Orthorhombic RbKMg6Cd2P6 from first principles

RbKMg6Cd2P6 was derived from CsMg3CdAs3 (Pmm2) by replacing As by P, then replacing Cs by K, then replacing 50% of the K by Rb in an ordered pattern.

Structure relaxed by HSE06 in the program VASP. Relaxed separately: r2SCAN (VASP) and the machine-learned potential PET-MAD-S 1.6+D3(BJ).

Computing times, on virtual CPUs of a shared Intel Xeon server
Method | k-points | One run
HSE06 (VASP) | 3×3×3 | not given
r2SCAN (VASP) | 4×4×4 | not given
mBEEF (VASP) | 4×4×4 | not given
SCAN (GPAW) | 4×4×4 | 56 min on 8 CPUs
RS-DDH (VASP) | 2×2×2 | not given
PET-MAD-S 1.6+D3(BJ) | n/a | under 1 s on 1 CPU
One run is the wall time to compute the 16-atom cell from scratch, at fixed geometry with those k-points, plus any analysis of its bands, orbitals and charges, which differs between methods. One run of RS-DDH (VASP) leaves out the run for its permittivity. Semilocal runs correct the energies, forces and stresses of HSE06 (VASP) for a coarse k-mesh, and a single run's time leaves them out.

The formation energy's elemental references include orthorhombic P. The HSE06 k-mesh is coarse, which can put its gap about 0.05 eV off.

Property | Method and value
Band gap (eV) | HSE06 gives 1.85, r2SCAN gives 1.53
Formation energy (eV/atom) | HSE06 gives −0.602, r2SCAN gives −0.659, PET-MAD-S 1.6+D3(BJ) gives −0.682
Volume per atom (Å³) | HSE06 gives 24.38, r2SCAN gives 24.22, PET-MAD-S 1.6+D3(BJ) gives 23.58
Bulk modulus (GPa) | PET-MAD-S 1.6+D3(BJ) gives 34

In HSE06 the gap is indirect. Local-orbital LDA in the program SIESTA disagrees on the band gap, giving 0.99 eV.

At 0 K, PET-MAD-S 1.6+D3(BJ) finds no imaginary vibration in a supercell of 64 atoms.

{"space_group": "Fmm2 (No. 42)", "abc_angstrom": [8.687, 8.723, 20.592], "angles": [90, 90, 90], "sites": [["Mg", "8c", 0, 0.25, 0.3315], ["Mg", "8d", 0.25, 0, 0.3318], ["Mg", "8d", 0.2501, 0, 0.1711], ["P", "4a", 0, 0, 0.7543], ["P", "4a", 0, 0, 0.2545], ["P", "8b", 0.25, 0.25, 0.3931], ["P", "8b", 0.25, 0.25, 0.1054], ["Cd", "8c", 0, 0.2499, 0.1715], ["Rb", "4a", 0, 0, 0], ["K", "4a", 0, 0, 0.4989]]}